Crystal record: YAgAs (P63/mmc)

This crystal was built from YPdAs (P63mc) by replacing Pd by Ag.

Our DFT code relaxed the cell in r2SCAN, with our DFT code's soft PAW datasets, plane waves to 500 eV, Gaussian smearing of 0.1 eV. That geometry also served for RPA@r2SCAN (VASP). A copy was also relaxed with the hybrid HSE06 (our DFT code) and PBEsol (our DFT code).

Computing times, on virtual CPUs of a shared AMD EPYC server
Method | k-points | One run
r2SCAN (our DFT code) | 10×10×5 | 33 s on 1 CPU
PBEsol (our DFT code) | 10×10×5 | 39 s on 1 CPU
TPSS (VASP) | 10×10×5 | not given
mBEEF (VASP) | 10×10×5 | not given
HSE06 (our DFT code) | 8×8×4 | 56 s on 4 CPUs
RPA@r2SCAN (VASP) | n/a | not given
One run is the wall time to compute the 6-atom cell from scratch, at fixed geometry with those k-points, plus any analysis of its bands, orbitals and charges, which differs between methods. The RPA's time for a cell covers about twenty starts of its program, on the primitive cell and several k-meshes, which count as one run.

A machine-learned potential finds that this structure, once disturbed, distorts and gains at least 82 meV per atom. The RPA's numerical error is about 5 meV per atom in a crystal with a clear gap and 15 in one without, or at times three times that, so it doesn't resolve smaller differences. HSE06 tends to make a metal's bands too wide and its moments too large, so a GGA is often nearer to measurement. The density of states is a broadened average over interpolated bands, and can be 20% or more from the value at the Fermi level itself.

The crystal is hexagonal (P63/mmc). Its primitive cell in extended XYZ format, in Å:
6
Lattice="4.4328 0 0 -2.2164 3.8389 0 0 0 7.4203" pbc="T T T"
As 0 2.559 5.564
As 2.216 1.28 1.854
Y 0 0 7.419
Y 0 0 3.709
Ag 0 2.559 1.854
Ag 2.216 1.28 5.564

Property | Method and value
Formation energy (eV/atom) | r2SCAN gives −0.773, HSE06 gives −0.782, PBEsol gives −0.732, RPA@r2SCAN gives −0.741
Volume per atom (Å³) | r2SCAN gives 21.05, HSE06 gives 20.91, PBEsol gives 20.36
Bulk modulus (GPa) | HSE06 gives 84, PBEsol gives 87
Density of states at E_F (states/eV per atom) | r2SCAN gives 0.57, HSE06 gives 0.45, PBEsol gives 0.57
Shear modulus (GPa) | HSE06 gives 31
Debye temperature from elasticity (K) | HSE06 gives 251

It has no band gap in r2SCAN, and the states at the Fermi level are mainly Y d. It has none in HSE06 either.

At 0 K, r2SCAN finds no imaginary vibration at the zone centre, though the machine-learned potential MACE-MPA-0 finds it unstable, with imaginary vibration at the zone centre (down to 38i cm⁻¹).